InB6Sb7 (Fmm2)

This crystal was modelled from AlB6N7 (Fmm2; itself made from BN by substitution) by replacing Al by In, then replacing N by Sb.

The geometry is from PBE+D3(BJ) (VASP, 520 eV cutoff) under symmetry constraints.

Computing times, on virtual CPUs of a shared server
Method | k-points | One run
PBE+D3(BJ) (VASP) | 5×5×5 | 2.7 min on 2 CPUs
HSE06 (VASP) | 3×3×3 | 6.9 min on 8 CPUs
One run is the wall time to compute the 14-atom cell from scratch, at fixed geometry with those k-points, plus any analysis of its bands, orbitals and charges, which differs between methods.

The cell's proportions changed by 35% as it relaxed. A machine-learned potential finds that this structure, once disturbed, distorts and gains at least 453 meV per atom.

Orthorhombic, Fmm2 (No. 42), with a = 7.015 Å, b = 27.387 Å, c = 6.580 Å
B 8c (0, 0.2123, 0.217), 8c (0, 0.3468, 0.214), 8c (0, 0.0769, 0.213)
Sb 8c (0, 0.2801, 0.389), 8c (0, 0.1444, 0.389), 8c (0, 0.4120, 0.394), 4a (0, 0, 0.316)
In 4a (0, 0, 0.720)

In has 3 Sb at 2.65 to 2.67 Å; B has 3 Sb at 2.12 to 2.21 Å.

Property | PBE+D3(BJ)
Formation energy (eV/atom) | 0.889
Volume per atom (Å³) | 22.57

It has no band gap in PBE+D3(BJ). The machine-learned potential SevenNet-0+D3(BJ) has no result, as it relaxes the crystal to another structure.

In PBE+D3(BJ) it is unstable against its elements.